Relaxed structures: Mo2SSe2Te

Biaxial strain was applied to Mo2SSe2Te in the (0001) plane. Positive strain is tensile. The atoms and the rest of the lattice relaxed, so that the only stress is the imposed one.

Mo2SSe2Te (P3m1), relaxed in rev-vdW-DF2 (VASP):
{"group": "P3m1", "cell": {"a": 3.323, "c": 13.072}, "sites": [["Mo", "1a", 0, 0, 0.7585], ["Mo", "1c", "2/3", "1/3", 0.2528], ["S", "1a", 0, 0, 0.3679], ["Se", "1a", 0, 0, 0.1238], ["Se", "1c", "2/3", "1/3", 0.885], ["Te", "1c", "2/3", "1/3", 0.612]]}

Mo2SSe2Te (P3m1), +0.5% biaxial strain in the (0001) plane, relaxed in rev-vdW-DF2 (VASP):
{"group": "P3m1", "cell": {"a": 3.34, "c": 13.043}, "sites": [["Mo", "1a", 0, 0, 0.7586], ["Mo", "1c", "2/3", "1/3", 0.2527], ["S", "1a", 0, 0, 0.3677], ["Se", "1a", 0, 0, 0.1239], ["Se", "1c", "2/3", "1/3", 0.8849], ["Te", "1c", "2/3", "1/3", 0.6123]]}

Mo2SSe2Te (P3m1), +1% biaxial strain in the (0001) plane, relaxed in rev-vdW-DF2 (VASP):
{"group": "P3m1", "cell": {"a": 3.357, "c": 13.013}, "sites": [["Mo", "1a", 0, 0, 0.7586], ["Mo", "1c", "2/3", "1/3", 0.2527], ["S", "1a", 0, 0, 0.3675], ["Se", "1a", 0, 0, 0.124], ["Se", "1c", "2/3", "1/3", 0.8847], ["Te", "1c", "2/3", "1/3", 0.6125]]}

Mo2SSe2Te (P3m1), +1.5% biaxial strain in the (0001) plane, relaxed in rev-vdW-DF2 (VASP):
{"group": "P3m1", "cell": {"a": 3.373, "c": 12.983}, "sites": [["Mo", "1a", 0, 0, 0.7586], ["Mo", "1c", "2/3", "1/3", 0.2527], ["S", "1a", 0, 0, 0.3674], ["Se", "1a", 0, 0, 0.1241], ["Se", "1c", "2/3", "1/3", 0.8846], ["Te", "1c", "2/3", "1/3", 0.6127]]}

Mo2SSe2Te (P3m1), +1.5% biaxial strain in the (0001) plane, other dimensions held, relaxed in rev-vdW-DF2 (VASP):
{"group": "P3m1", "cell": {"a": 3.373, "c": 13.074}, "sites": [["Mo", "1a", 0, 0, 0.7585], ["Mo", "1c", "2/3", "1/3", 0.2527], ["S", "1a", 0, 0, 0.3667], ["Se", "1a", 0, 0, 0.1249], ["Se", "1c", "2/3", "1/3", 0.8837], ["Te", "1c", "2/3", "1/3", 0.6135]]}
